Computed properties of Cd3Al (P4/mmm)

This crystal was modelled from In3Al (Cmmm; itself made from In by substitution) by replacing In by Cd.

VASP relaxed the cell in PBE, with PBE PAW potentials (Al, Cd), a 450 eV cutoff, Gaussian smearing of 0.1 eV.

Computing times, on virtual CPUs of a shared server
Method | k-points | One run
PBE (VASP) | 11×11×4 | 37 s on 1 CPU
r2SCAN (VASP) | 11×11×4 | 3.2 min on 1 CPU
One run is the wall time to compute the 4-atom cell from scratch, at fixed geometry with those k-points, plus any analysis of its bands, orbitals and charges, which differs between methods.

The density of states is a broadened average over interpolated bands, and can be 20% or more from the value at the Fermi level itself. The Fermi velocity is from interpolated bands, which at times puts it 10 to 20% too low.

{"space_group": "P4/mmm (No. 123)", "abc_angstrom": [3.131, 3.131, 8.763], "angles": [90, 90, 90], "sites": [["Al", "1a", 0, 0, 0], ["Cd", "2h", 0.5, 0.5, 0.2395], ["Cd", "1b", 0, 0, 0.5]]}

Property | PBE
Formation energy (eV/atom) | 0.091
Volume per atom (Å³) | 21.48
Density of states at E_F (states/eV per atom) | 0.38
Highest phonon at Γ (cm⁻¹) | 189
Mean Fermi velocity (10⁵ m/s) | 10.1

It has no band gap in PBE. With 14×14×5 k-points in place of 11×11×4, PBE gives a mean Fermi velocity of 11.2 × 10⁵ m/s. The machine-learned potential PET-OMat-S has no result, as it relaxes the parent to another structure.

At 0 K, PBE finds almost no stiffness against one strain. In PBE it is unstable against its elements.